Relaxed structures: NbPd2

A uniaxial stress strained NbPd2 along [100]. Positive strain is tensile. The atoms and the rest of the lattice relaxed, so that the only stress is the imposed one.

NbPd2 (Immm), +1% uniaxial strain along [100], relaxed in r2SCAN:
{"group": "Immm", "cell": {"a": 2.86, "b": 3.897, "c": 8.417}, "sites": [["Nb", "2a", 0, 0, 0], ["Pd", "4i", 0, 0, 0.3338]]}

NbPd2 (Immm), +1% uniaxial strain along [100], relaxed in PBEsol:
{"group": "Immm", "cell": {"a": 2.835, "b": 3.881, "c": 8.351}, "sites": [["Nb", "2a", 0, 0, 0], ["Pd", "4i", 0, 0, 0.3339]]}

NbPd2 (Immm), +1% uniaxial strain along [100], relaxed in HSE06:
{"group": "Immm", "cell": {"a": 2.858, "b": 3.873, "c": 8.397}, "sites": [["Nb", "2a", 0, 0, 0], ["Pd", "4i", 0, 0, 0.3342]]}

NbPd2 (Immm), +2% uniaxial strain along [100], relaxed in r2SCAN:
{"group": "Immm", "cell": {"a": 2.888, "b": 3.868, "c": 8.421}, "sites": [["Nb", "2a", 0, 0, 0], ["Pd", "4i", 0, 0, 0.3341]]}

NbPd2 (Immm), +2% uniaxial strain along [100], relaxed in PBEsol:
{"group": "Immm", "cell": {"a": 2.863, "b": 3.854, "c": 8.354}, "sites": [["Nb", "2a", 0, 0, 0], ["Pd", "4i", 0, 0, 0.3341]]}

NbPd2 (Immm), +2% uniaxial strain along [100], relaxed in HSE06:
{"group": "Immm", "cell": {"a": 2.887, "b": 3.844, "c": 8.401}, "sites": [["Nb", "2a", 0, 0, 0], ["Pd", "4i", 0, 0, 0.3344]]}

NbPd2 (Immm), +3% uniaxial strain along [100], relaxed in r2SCAN:
{"group": "Immm", "cell": {"a": 2.916, "b": 3.839, "c": 8.425}, "sites": [["Nb", "2a", 0, 0, 0], ["Pd", "4i", 0, 0, 0.3343]]}

NbPd2 (Immm), +3% uniaxial strain along [100], relaxed in PBEsol:
{"group": "Immm", "cell": {"a": 2.891, "b": 3.825, "c": 8.358}, "sites": [["Nb", "2a", 0, 0, 0], ["Pd", "4i", 0, 0, 0.3343]]}

NbPd2 (Immm), +3% uniaxial strain along [100], relaxed in HSE06:
{"group": "Immm", "cell": {"a": 2.915, "b": 3.815, "c": 8.406}, "sites": [["Nb", "2a", 0, 0, 0], ["Pd", "4i", 0, 0, 0.3347]]}

NbPd2 (Immm), +3% uniaxial strain along [100], other dimensions held, relaxed in r2SCAN:
{"group": "Immm", "cell": {"a": 2.916, "b": 3.924, "c": 8.412}, "sites": [["Nb", "2a", 0, 0, 0], ["Pd", "4i", 0, 0, 0.3338]]}

NbPd2 (Immm), +3% uniaxial strain along [100], other dimensions held, relaxed in PBEsol:
{"group": "Immm", "cell": {"a": 2.891, "b": 3.907, "c": 8.348}, "sites": [["Nb", "2a", 0, 0, 0], ["Pd", "4i", 0, 0, 0.3339]]}

NbPd2 (Immm), +3% uniaxial strain along [100], other dimensions held, relaxed in HSE06:
{"group": "Immm", "cell": {"a": 2.915, "b": 3.903, "c": 8.391}, "sites": [["Nb", "2a", 0, 0, 0], ["Pd", "4i", 0, 0, 0.3341]]}
